Magnetic moments of Eu2V2O5 (Ima2)

The starting structure is Materials Project mp-1099750.

Method
VASP relaxed the atoms and the lattice in PBE+U, with PBE PAW potentials (O, V_pv, Eu), a 520 eV cutoff, Gaussian smearing of 0.05 eV, U = 3.25 eV on V d, U = 6 eV on Eu f and 4×4×4 k-points along the computed cell's own vectors. The spins are collinear and spin–orbit coupling is left out, so no moment has an orbital part. An atom's moment is the part within a sphere round it, so the atoms' moments needn't add up to the cell's. In a test, such moments on V to Ni lay typically 0.2 to 0.4 μB from measured ordered moments. In a test, a search of spin orders like the one below ended with antiparallel spins for three in four known antiferromagnets, and with parallel ones for seven in eight ferromagnets.

Computing times, on virtual CPUs of a shared Intel Xeon server
Method | k-points | Work | Runs | Total CPU time
PBE+U (VASP) | 4×4×4 | 1 cell of 18 atoms, relaxed | 9 | 29 h
A total includes any relaxation, mostly from another method's geometry, and further runs for band edges, spin states, other properties or references, whose cells and meshes can differ.

The PBE+U formation energy is against the pure elements, each relaxed by the same method but with no U on V. It includes the fitted corrections of Wang et al. (2021) that the Materials Project uses: −0.687 eV for each O and −1.700 eV for each V. In a test on known compounds, such values lay typically 0.05 eV per atom from measured enthalpies, and over 0.18 in one case of ten. It doesn't show whether the crystal is stable against other compounds.

Results
Property | Method and value
Net spin moment of the 18-atom cell | PBE+U gives 20.00 μB
Formation energy | PBE+U gives −2.799 eV/atom
Volume | PBE+U gives 14.18 Å³ per atom

In PBE+U the state given has antiparallel spins that don't cancel, and a gap at the computed k-points. Its spins started with sizes of 3 μB on V and 7 μB on Eu. The crystal was first relaxed from a start with parallel spins, and two other patterns of signs were then tried at that geometry. The lower lay 4 meV per atom of Eu or V below the first state, so it was relaxed in its turn and is the one given. The first had parallel spins, with a net moment of 36.00 μB for this cell. So small a difference leaves the true order open. The relaxation kept the symmetry of the atoms and their starting spins. Any distortions of under 0.02 Å were then averaged out.

Structure
The crystal is orthorhombic (Ima2). Its 18-atom cell in extended XYZ format, in Å:
18
Lattice="0 0 5.5765 0 5.8242 0 -7.8584 2.9121 2.7882" pbc="T T T"
O -7.687 4.355 4.222
O -0.171 4.381 1.434
O -7.687 4.381 7.011
O -0.171 4.355 4.222
O -2.177 2.59 5.7
O -5.682 6.147 2.912
O -2.177 6.147 2.912
O -5.682 2.59 5.7
O -3.929 3.665 3.438
O -3.929 5.072 6.226
V 0 2.912 0.054
V 0 0 2.842
V -3.929 3.32 5.391
V -3.929 5.416 2.603
Eu -1.698 2.778 2.822
Eu -6.161 5.958 5.611
Eu -1.698 5.958 5.611
Eu -6.161 2.778 2.822

Spin moments in μB, in the same order of atoms:
PBE+U: −0.02 −0.02 −0.02 −0.02 −0.02 −0.02 −0.02 −0.02 −0.01 −0.01 −1.84 −1.84 −1.86 −1.86 6.71 6.71 6.71 6.71